Crystal record: RbCrTa2O7 (Pmc21)

The starting structure is that of CsBiNb2O7 (Pmc21), with Bi replaced by Cr, Cs replaced by Rb, and Nb replaced by Ta.

Method
VASP relaxed the atoms and the lattice in PBE+U, with PBE PAW potentials (O, Cr_pv, Rb_sv, Ta_pv), a 520 eV cutoff, Gaussian smearing of 0.05 eV, U = 3.7 eV on Cr d and 2×5×4 k-points along the computed cell's own vectors. r2SCAN was run once at that geometry, with no U, from the same starting spins. Its potential for Cr has the 3p shell in the core. The spins are collinear and spin–orbit coupling is left out, so no moment has an orbital part. An atom's moment is the part within a sphere round it, so the atoms' moments needn't add up to the cell's. In a test, such moments on V to Ni lay typically 0.2 to 0.4 μB from measured ordered moments. In a test, a search of spin orders like the one below ended with antiparallel spins for three in four known antiferromagnets, and with parallel ones for seven in eight ferromagnets.

Computing times, on virtual CPUs of a shared Intel Xeon server
Method | k-points | Work | Runs | Total CPU time
PBE+U (VASP) | 2×5×4 | 1 cell of 22 atoms, relaxed | 4 | 73 min
r2SCAN (VASP) | 2×5×4 | 1 cell of 22 atoms, fixed geometry | 1 | 48 min
A total includes any relaxation, mostly from another method's geometry, and further runs for band edges, spin states, other properties or references, whose cells and meshes can differ.

A machine-learned potential finds that the relaxed structure, once disturbed, distorts and gains about 27 meV per atom or more. The PBE+U formation energy is against the pure elements, each relaxed by the same method but with no U on Cr. It includes the fitted corrections of Wang et al. (2021) that the Materials Project uses: −0.687 eV for each O and −1.999 eV for each Cr. In a test on known compounds, such values lay typically 0.05 eV per atom from measured enthalpies, and over 0.18 in one case of ten. It doesn't show whether the crystal is stable against other compounds.

Results
Property | Method and value
Net spin moment of the 22-atom cell | PBE+U gives 6.00 μB, r2SCAN gives 5.99 μB
Formation energy | PBE+U gives −2.863 eV/atom
Volume | PBE+U gives 14.12 Å³ per atom

In PBE+U the state given has parallel spins, and a gap at the computed k-points. Its spins started with sizes of 4 μB on Cr. The crystal was first relaxed from a start with parallel spins, and one other pattern of signs was then tried at that geometry. The first state is the one given. The other had antiparallel spins that cancel, and lay 39 meV per atom of Cr above it. An order that wasn't tried may lie lower. The relaxation kept the symmetry of the atoms and their starting spins. Any distortions of under 0.02 Å were then averaged out.

Structure
The crystal is orthorhombic (Pmc21). Its 22-atom cell in POSCAR format:
RbCrTa2O7
1.0
11.1036 0 0
0 5.1742 0
0 0 5.4067
O Cr Rb Ta
14 2 2 4
Direct
0.8156 0.4096 0.1034
0.8736 0.9419 0.9676
0.3547 0.8 0.2362
0.1264 0.9419 0.9676
0.1264 0.0581 0.4676
0 0.6233 0.3215
0.6453 0.2 0.7362
0.8156 0.5904 0.6034
0 0.3767 0.8215
0.1844 0.5904 0.6034
0.6453 0.8 0.2362
0.3547 0.2 0.7362
0.1844 0.4096 0.1034
0.8736 0.0581 0.4676
0 0.2856 0.1698
0 0.7144 0.6698
0.5 0.2579 0.2348
0.5 0.7421 0.7348
0.8053 0.2448 0.7583
0.1947 0.7552 0.2583
0.8053 0.7552 0.2583
0.1947 0.2448 0.7583

Spin moments in μB, in the same order of atoms:
PBE+U: −0.02 0.01 0.00 0.01 0.01 −0.08 0.00 −0.02 −0.08 −0.02 0.00 0.00 −0.02 0.01 3.01 3.01 0.00 0.00 0.01 0.01 0.01 0.01
r2SCAN: −0.01 0.02 0.00 0.02 0.02 −0.06 0.00 −0.01 −0.06 −0.01 0.00 0.00 −0.01 0.02 2.94 2.94 0.00 0.00 0.01 0.01 0.01 0.01